Orthorhombic LuZrCoNiAl from first principles

This crystal was built from YZrCo2Al (Imm2) by making a 1 + 1 superlattice of Co and Ni (001) planes (on the ordered crystal's own axes), then replacing Y by Lu.

Method
The geometry is from r2SCAN (VASP, 500 eV cutoff) under symmetry constraints. Single-point runs followed with BEEF-vdW (VASP). Values from PBEsol (VASP) and the machine-learned potential MACE-MPA-0 follow a separate relaxation.

Computing times, on virtual CPUs of a shared AMD EPYC server
Method | k-points | One run
r2SCAN (VASP) | 8×6×4 | not given
r2SCAN (GPAW) | 8×6×4 | 8.6 min on 8 CPUs
PBEsol (VASP) | 8×6×4 | not given
BEEF-vdW (VASP) | 8×6×4 | not given
MACE-MPA-0 | n/a | under 1 s on 1 CPU
One run is the wall time to compute the 10-atom cell from scratch, at fixed geometry with those k-points, plus any analysis of its bands, orbitals and charges, which differs between methods.

The properties listed below are for a state with no moment on Co or Ni. BEEF-vdW is a GGA with nonlocal correlation for dispersion forces, fitted with surface chemistry in mind. The density of states is a broadened average over interpolated bands, and can be 20% or more from the value at the Fermi level itself.

Properties
Formation energy (eV/atom): r2SCAN gives −0.451, PBEsol gives −0.493, MACE-MPA-0 gives −0.502
Volume per atom (Å³): r2SCAN gives 16.62, PBEsol gives 16.28, MACE-MPA-0 gives 16.82
Bulk modulus (GPa): MACE-MPA-0 gives 113
Density of states within 0.4 eV of E_F (states/eV per atom): r2SCAN gives 0.82, PBEsol gives 0.89, BEEF-vdW gives 0.90

It has no band gap in r2SCAN.

Stability
At 0 K, MACE-MPA-0 finds no imaginary vibration in a supercell of 40 atoms.

Structure
data_LuZrCoNiAl
_symmetry_space_group_name_H-M 'Pmm2'
_symmetry_Int_Tables_number 25
_cell_length_a 4.088
_cell_length_b 5.25
_cell_length_c 7.743
_cell_angle_alpha 90
_cell_angle_beta 90
_cell_angle_gamma 90
loop_
_atom_site_label
_atom_site_fract_x
_atom_site_fract_y
_atom_site_fract_z
Al1 0.5 0 0.2999
Al2 0 0.5 0.7939
Ni1 0 0.2694 0.2943
Co1 0.5 0.2255 0.7941
Lu1 0 0 0.9991
Lu2 0.5 0.5 0.4983
Zr1 0.5 0.5 0.0797
Zr2 0 0 0.5975